Relaxed structures: Y2In2GaN5

Biaxial strain was applied to Y2In2GaN5 in the (10-10) plane. Positive strain is tensile. Indices refer to the conventional cell of the ordered crystal (R-3m). The atoms and the rest of the lattice relaxed, so that the only stress is the imposed one.

Y2In2GaN5 (R-3m), relaxed in r2SCAN+SOC:
{"group": "R-3m", "cell": {"a": 3.342, "c": 39.538}, "sites": [["Ga", "3a", 0, 0, 0], ["In", "6c", 0, 0, 0.2005], ["N", "3b", 0, 0, 0.5], ["N", "6c", 0, 0, 0.099], ["N", "6c", 0, 0, 0.3041], ["Y", "6c", 0, 0, 0.3974]]}

Y2In2GaN5 (R-3m), relaxed in r2SCANh:
{"group": "R-3m", "cell": {"a": 3.331, "c": 39.469}, "sites": [["Ga", "3a", 0, 0, 0], ["In", "6c", 0, 0, 0.2004], ["N", "3b", 0, 0, 0.5], ["N", "6c", 0, 0, 0.0992], ["N", "6c", 0, 0, 0.3042], ["Y", "6c", 0, 0, 0.3975]]}

Y2In2GaN5 (R-3m), -0.75% biaxial strain in the (10-10) plane, relaxed in HSE06:
{"group": "C2/m", "cell": {"a": 5.808, "b": 3.304, "c": 13.209, "beta": 98.99}, "sites": [["Ga", "2a", 0, 0, 0], ["In", "4i", 0.2017, 0, 0.6014], ["N", "2d", 0, 0.5, 0.5], ["N", "4i", 0.098, 0, 0.2974], ["N", "4i", 0.1897, 0.5, 0.0877], ["Y", "4i", 0.1064, 0.5, 0.8075]]}

Y2In2GaN5 (R-3m), -0.75% biaxial strain in the (10-10) plane, relaxed in PBEsol:
{"group": "C2/m", "cell": {"a": 5.815, "b": 3.308, "c": 13.147, "beta": 98.96}, "sites": [["Ga", "2a", 0, 0, 0], ["In", "4i", 0.2019, 0, 0.6021], ["N", "2d", 0, 0.5, 0.5], ["N", "4i", 0.0975, 0, 0.296], ["N", "4i", 0.1903, 0.5, 0.0879], ["Y", "4i", 0.1064, 0.5, 0.8082]]}

Y2In2GaN5 (R-3m), -0.75% biaxial strain in the (10-10) plane, relaxed in r2SCAN:
{"group": "C2/m", "cell": {"a": 5.831, "b": 3.317, "c": 13.244, "beta": 98.98}, "sites": [["Ga", "2a", 0, 0, 0], ["In", "4i", 0.2017, 0, 0.6014], ["N", "2d", 0, 0.5, 0.5], ["N", "4i", 0.0979, 0, 0.2972], ["N", "4i", 0.1897, 0.5, 0.0876], ["Y", "4i", 0.1064, 0.5, 0.8078]]}

Y2In2GaN5 (R-3m), -0.75% biaxial strain in the (10-10) plane, relaxed in r2SCAN+SOC:
{"group": "C2/m", "cell": {"a": 5.83, "b": 3.317, "c": 13.243, "beta": 98.99}, "sites": [["Ga", "2a", 0, 0, 0], ["In", "4i", 0.2017, 0, 0.6014], ["N", "2d", 0, 0.5, 0.5], ["N", "4i", 0.0979, 0, 0.2972], ["N", "4i", 0.1897, 0.5, 0.0876], ["Y", "4i", 0.1064, 0.5, 0.8077]]}

Y2In2GaN5 (R-3m), -0.75% biaxial strain in the (10-10) plane, relaxed in r2SCANh:
{"group": "C2/m", "cell": {"a": 5.811, "b": 3.306, "c": 13.219, "beta": 98.96}, "sites": [["Ga", "2a", 0, 0, 0], ["In", "4i", 0.2016, 0, 0.6012], ["N", "2d", 0, 0.5, 0.5], ["N", "4i", 0.0981, 0, 0.2976], ["N", "4i", 0.1897, 0.5, 0.0875], ["Y", "4i", 0.1063, 0.5, 0.8076]]}

Y2In2GaN5 (R-3m), -1.5% biaxial strain in the (10-10) plane, relaxed in HSE06:
{"group": "C2/m", "cell": {"a": 5.849, "b": 3.279, "c": 13.127, "beta": 99.52}, "sites": [["Ga", "2a", 0, 0, 0], ["In", "4i", 0.2025, 0, 0.6013], ["N", "2d", 0, 0.5, 0.5], ["N", "4i", 0.0977, 0, 0.2974], ["N", "4i", 0.1851, 0.5, 0.0878], ["Y", "4i", 0.1088, 0.5, 0.8075]]}

Y2In2GaN5 (R-3m), -1.5% biaxial strain in the (10-10) plane, relaxed in PBEsol:
{"group": "C2/m", "cell": {"a": 5.855, "b": 3.283, "c": 13.064, "beta": 99.47}, "sites": [["Ga", "2a", 0, 0, 0], ["In", "4i", 0.2028, 0, 0.602], ["N", "2d", 0, 0.5, 0.5], ["N", "4i", 0.0972, 0, 0.296], ["N", "4i", 0.1859, 0.5, 0.0879], ["Y", "4i", 0.1089, 0.5, 0.8082]]}

Y2In2GaN5 (R-3m), -1.5% biaxial strain in the (10-10) plane, relaxed in r2SCAN:
{"group": "C2/m", "cell": {"a": 5.872, "b": 3.292, "c": 13.162, "beta": 99.51}, "sites": [["Ga", "2a", 0, 0, 0], ["In", "4i", 0.2025, 0, 0.6014], ["N", "2d", 0, 0.5, 0.5], ["N", "4i", 0.0977, 0, 0.2972], ["N", "4i", 0.1851, 0.5, 0.0877], ["Y", "4i", 0.1089, 0.5, 0.8077]]}

Y2In2GaN5 (R-3m), -1.5% biaxial strain in the (10-10) plane, relaxed in r2SCAN+SOC:
{"group": "C2/m", "cell": {"a": 5.872, "b": 3.292, "c": 13.16, "beta": 99.52}, "sites": [["Ga", "2a", 0, 0, 0], ["In", "4i", 0.2025, 0, 0.6014], ["N", "2d", 0, 0.5, 0.5], ["N", "4i", 0.0977, 0, 0.2972], ["N", "4i", 0.1851, 0.5, 0.0877], ["Y", "4i", 0.1089, 0.5, 0.8077]]}

Y2In2GaN5 (R-3m), -1.5% biaxial strain in the (10-10) plane, relaxed in r2SCANh:
{"group": "C2/m", "cell": {"a": 5.852, "b": 3.281, "c": 13.136, "beta": 99.48}, "sites": [["Ga", "2a", 0, 0, 0], ["In", "4i", 0.2023, 0, 0.6012], ["N", "2d", 0, 0.5, 0.5], ["N", "4i", 0.0979, 0, 0.2977], ["N", "4i", 0.1851, 0.5, 0.0875], ["Y", "4i", 0.1088, 0.5, 0.8076]]}

Y2In2GaN5 (R-3m), -2.25% biaxial strain in the (10-10) plane, relaxed in HSE06:
{"group": "C2/m", "cell": {"a": 5.889, "b": 3.254, "c": 13.044, "beta": 99.96}, "sites": [["Ga", "2a", 0, 0, 0], ["In", "4i", 0.203, 0, 0.6013], ["N", "2d", 0, 0.5, 0.5], ["N", "4i", 0.0979, 0, 0.2974], ["N", "4i", 0.1816, 0.5, 0.0879], ["Y", "4i", 0.1105, 0.5, 0.8075]]}

Y2In2GaN5 (R-3m), -2.25% biaxial strain in the (10-10) plane, relaxed in PBEsol:
{"group": "C2/m", "cell": {"a": 5.895, "b": 3.258, "c": 12.98, "beta": 99.88}, "sites": [["Ga", "2a", 0, 0, 0], ["In", "4i", 0.2034, 0, 0.602], ["N", "2d", 0, 0.5, 0.5], ["N", "4i", 0.0973, 0, 0.296], ["N", "4i", 0.1824, 0.5, 0.088], ["Y", "4i", 0.1106, 0.5, 0.8081]]}

Y2In2GaN5 (R-3m), -2.25% biaxial strain in the (10-10) plane, relaxed in r2SCAN:
{"group": "C2/m", "cell": {"a": 5.913, "b": 3.267, "c": 13.078, "beta": 99.95}, "sites": [["Ga", "2a", 0, 0, 0], ["In", "4i", 0.2031, 0, 0.6013], ["N", "2d", 0, 0.5, 0.5], ["N", "4i", 0.0978, 0, 0.2972], ["N", "4i", 0.1815, 0.5, 0.0878], ["Y", "4i", 0.1106, 0.5, 0.8077]]}

Y2In2GaN5 (R-3m), -2.25% biaxial strain in the (10-10) plane, relaxed in r2SCAN+SOC:
{"group": "C2/m", "cell": {"a": 5.913, "b": 3.266, "c": 13.076, "beta": 99.96}, "sites": [["Ga", "2a", 0, 0, 0], ["In", "4i", 0.2031, 0, 0.6013], ["N", "2d", 0, 0.5, 0.5], ["N", "4i", 0.0978, 0, 0.2972], ["N", "4i", 0.1815, 0.5, 0.0878], ["Y", "4i", 0.1106, 0.5, 0.8077]]}

Y2In2GaN5 (R-3m), -2.25% biaxial strain in the (10-10) plane, relaxed in r2SCANh:
{"group": "C2/m", "cell": {"a": 5.893, "b": 3.256, "c": 13.052, "beta": 99.92}, "sites": [["Ga", "2a", 0, 0, 0], ["In", "4i", 0.2028, 0, 0.6011], ["N", "2d", 0, 0.5, 0.5], ["N", "4i", 0.098, 0, 0.2977], ["N", "4i", 0.1815, 0.5, 0.0876], ["Y", "4i", 0.1105, 0.5, 0.8076]]}

Y2In2GaN5 (R-3m), -2.25% biaxial strain in the (10-10) plane, other dimensions held, relaxed in HSE06:
{"group": "C2/m", "cell": {"a": 5.765, "b": 3.254, "c": 12.993, "beta": 98.51}, "sites": [["Ga", "2a", 0, 0, 0], ["In", "4i", 0.2016, 0, 0.6014], ["N", "2d", 0, 0.5, 0.5], ["N", "4i", 0.0976, 0, 0.2975], ["N", "4i", 0.1897, 0.5, 0.0872], ["Y", "4i", 0.1067, 0.5, 0.8078]]}

Y2In2GaN5 (R-3m), -2.25% biaxial strain in the (10-10) plane, other dimensions held, relaxed in PBEsol:
{"group": "C2/m", "cell": {"a": 5.774, "b": 3.258, "c": 12.934, "beta": 98.56}, "sites": [["Ga", "2a", 0, 0, 0], ["In", "4i", 0.2019, 0, 0.6021], ["N", "2d", 0, 0.5, 0.5], ["N", "4i", 0.0972, 0, 0.2962], ["N", "4i", 0.19, 0.5, 0.0873], ["Y", "4i", 0.1068, 0.5, 0.8084]]}

Y2In2GaN5 (R-3m), -2.25% biaxial strain in the (10-10) plane, other dimensions held, relaxed in r2SCAN:
{"group": "C2/m", "cell": {"a": 5.788, "b": 3.267, "c": 13.028, "beta": 98.52}, "sites": [["Ga", "2a", 0, 0, 0], ["In", "4i", 0.2016, 0, 0.6014], ["N", "2d", 0, 0.5, 0.5], ["N", "4i", 0.0975, 0, 0.2973], ["N", "4i", 0.1896, 0.5, 0.087], ["Y", "4i", 0.1068, 0.5, 0.808]]}

Y2In2GaN5 (R-3m), -2.25% biaxial strain in the (10-10) plane, other dimensions held, relaxed in r2SCAN+SOC:
{"group": "C2/m", "cell": {"a": 5.788, "b": 3.266, "c": 13.026, "beta": 98.52}, "sites": [["Ga", "2a", 0, 0, 0], ["In", "4i", 0.2016, 0, 0.6014], ["N", "2d", 0, 0.5, 0.5], ["N", "4i", 0.0976, 0, 0.2974], ["N", "4i", 0.1896, 0.5, 0.087], ["Y", "4i", 0.1068, 0.5, 0.808]]}

Y2In2GaN5 (R-3m), -2.25% biaxial strain in the (10-10) plane, other dimensions held, relaxed in r2SCANh:
{"group": "C2/m", "cell": {"a": 5.769, "b": 3.256, "c": 13.003, "beta": 98.5}, "sites": [["Ga", "2a", 0, 0, 0], ["In", "4i", 0.2015, 0, 0.6012], ["N", "2d", 0, 0.5, 0.5], ["N", "4i", 0.0978, 0, 0.2978], ["N", "4i", 0.1896, 0.5, 0.0869], ["Y", "4i", 0.1066, 0.5, 0.8078]]}
